Y6SiGe5 (C2)

This crystal was modelled from ZrSi (Cmcm) by replacing 83.3% of the Si by Ge in an ordered pattern, then replacing Zr by Y.

VASP relaxed the cell in r2SCAN, with PBE PAW potentials (Si, Ge_d, Y_sv), a 500 eV cutoff, Gaussian smearing of 0.1 eV. A copy was also relaxed with PBEsol (VASP), the machine-learned potential SevenNet-l3i5 and GAM (VASP).

Computing times, on virtual CPUs of a shared Intel Xeon server
Method | k-points | One run
r2SCAN (VASP) | 7×5×5 | 4.1 min on 8 CPUs
PBEsol (VASP) | 7×5×5 | 2.4 min on 8 CPUs
GAM (VASP) | 7×5×5 | 4.5 min on 6 CPUs
SevenNet-l3i5 | n/a | under 1 s on 1 CPU
One run is the wall time to compute the 12-atom cell from scratch, at fixed geometry with those k-points, plus any analysis of its bands, orbitals and charges, which differs between methods.

GAM is a nonseparable gradient functional of the Minnesota family, made for molecules, including those with transition metals. The density of states is a broadened average over interpolated bands, and can be 20% or more from the value at the Fermi level itself.

Property | r2SCAN | PBEsol | SevenNet-l3i5 | GAM
Formation energy (eV/atom) | −0.981 | −0.961 | −0.895 | −0.621
Volume per atom (Å³) | 22.53 | 21.84 | 22.79 | 22.45
Bulk modulus (GPa) | n/a | n/a | 80 | n/a
Density of states within 0.4 eV of E_F (states/eV per atom) | 0.47 | 0.52 | n/a | 0.50

It has no band gap in r2SCAN, and the states at the Fermi level are mainly Y d.

At 0 K, SevenNet-l3i5 finds no imaginary vibration at the zone centre.

data_Y6SiGe5
_symmetry_space_group_name_H-M 'C2'
_symmetry_Int_Tables_number 5
_cell_length_a 8.958
_cell_length_b 10.694
_cell_length_c 5.817
_cell_angle_alpha 90
_cell_angle_beta 103.97
_cell_angle_gamma 90
loop_
_atom_site_label
_atom_site_fract_x
_atom_site_fract_y
_atom_site_fract_z
Ge1 0.1661 0.0016 0.3324
Si1 0 0.4966 0
Ge2 0.3354 0.8346 0.1631
Ge3 0 0.832 0.5
Y1 0.167 0.2785 0.3353
Y2 0 0.776 0
Y3 0.3318 0.5554 0.1665
Y4 0 0.5551 0.5